KZnHgAlS4 (C2)

This crystal was built from KHg2AlS4 (I222) by replacing 50% of the Hg by Zn in an ordered pattern.

How was it computed?
Structure relaxed by r2SCAN in our DFT code. Also run on that structure: the hybrid HSE06 (VASP). Relaxed separately: PBEsol (our DFT code).

Computing times, on virtual CPUs of a shared Intel Xeon server
Method | k-points | One run
r2SCAN (our DFT code) | 5×5×5 | 3.9 min on 1 CPU
PBEsol (our DFT code) | 5×5×5 | 1.8 min on 1 CPU
r2SCAN+D3(BJ)+SOC (our DFT code) | 5×5×5 | 2.7 min on 2 CPUs
HSE06 (VASP) | 3×3×3 | not given
r2SCAN0 (our DFT code) | 3×3×3 | 4.3 min on 1 CPU
One run is the wall time to compute the 8-atom cell from scratch, at fixed geometry with those k-points, plus any analysis of its bands, orbitals and charges, which differs between methods.

A machine-learned potential finds that this structure, once disturbed, distorts and gains at least 9 meV per atom. Spin-orbit coupling is left out of the properties listed below, though the crystal holds Hg. The formation energy's elemental references include the S8 molecule.

What does the calculation predict?
Property | r2SCAN | HSE06 | PBEsol
Band gap (eV) | 1.82 | 2.52 | 1.41
Formation energy (eV/atom) | −0.986 | n/a | −0.822
Volume per atom (Å³) | 23.88 | n/a | 23.19
Harmonic-mean electron mass (m_e) | 0.262 | n/a | 0.236
Harmonic-mean hole mass (m_e) | 1.64 | n/a | 1.51
Long-wavelength refractive index | 2.25 | n/a | 2.42

In r2SCAN the gap is indirect; the valence edge is mainly S p; the conduction edge is mainly S p, Hg s and S s. r2SCAN0 typically makes a semiconductor's gap 0.7 eV too wide. The hybrid r2SCAN0 in our DFT code disagrees on the band gap, giving 3.41 eV.

What is known of its stability?
At 0 K, r2SCAN finds it unstable, with imaginary vibration at the zone centre (down to 32i cm⁻¹).

Where are the atoms?
Monoclinic, C2 (No. 5), with a = 9.269 Å, b = 8.602 Å, c = 6.334 Å, β = 130.8°
Al 2a (0, 0.499, 0)
S 4c (0.200, 0.349, 0.387), 4c (0.324, 0.144, 0.050)
K 2a (0, 0.990, 0)
Zn 2b (0, 0.707, 1/2)
Hg 2b (0, 0.318, 1/2)